Relaxed structures: NiAl2O4

In NiAl2O4, one Ni atom in 4 was replaced by Ag, Au or Bi. All runs used one cell of 28 atoms, in which the atoms and the lattice relaxed.

Ag substituting for Ni in NiAl2O4 (I41/amd), 1 in 4, spin-polarized, relaxed in PBEsol:
{"group": "P-4m2", "cell": {"a": 5.751, "c": 8.171}, "sites": [["Ag", "1d", 0, 0, 0.5], ["Al", "4j", 0, 0.2511, 0.1214], ["Al", "4k", 0.2488, 0.5, 0.3708], ["Ni", "1b", 0.5, 0.5, 0], ["Ni", "2g", 0, 0.5, 0.7472], ["O", "4j", 0, 0.2235, 0.889], ["O", "4j", 0, 0.2926, 0.3449], ["O", "4k", 0.227, 0.5, 0.1298], ["O", "4k", 0.2779, 0.5, 0.6108]]}

Au substituting for Ni in NiAl2O4 (I41/amd), 1 in 4, spin-polarized, relaxed in PBEsol:
{"group": "P-4m2", "cell": {"a": 5.758, "c": 8.186}, "sites": [["Al", "4j", 0, 0.2513, 0.1198], ["Al", "4k", 0.2512, 0.5, 0.3703], ["Au", "1d", 0, 0, 0.5], ["Ni", "1b", 0.5, 0.5, 0], ["Ni", "2g", 0, 0.5, 0.7453], ["O", "4j", 0, 0.223, 0.8888], ["O", "4j", 0, 0.2942, 0.3442], ["O", "4k", 0.2265, 0.5, 0.1304], ["O", "4k", 0.2786, 0.5, 0.6103]]}

Bi substituting for Ni in NiAl2O4 (I41/amd), 1 in 4, spin-polarized, relaxed in PBEsol:
{"group": "P-4m2", "cell": {"a": 5.886, "c": 8.023}, "sites": [["Al", "4j", 0, 0.2552, 0.1146], ["Al", "4k", 0.2595, 0.5, 0.3663], ["Bi", "1d", 0, 0, 0.5], ["Ni", "1b", 0.5, 0.5, 0], ["Ni", "2g", 0, 0.5, 0.7621], ["O", "4j", 0, 0.2103, 0.8817], ["O", "4j", 0, 0.3005, 0.3485], ["O", "4k", 0.2175, 0.5, 0.1269], ["O", "4k", 0.2799, 0.5, 0.6123]]}
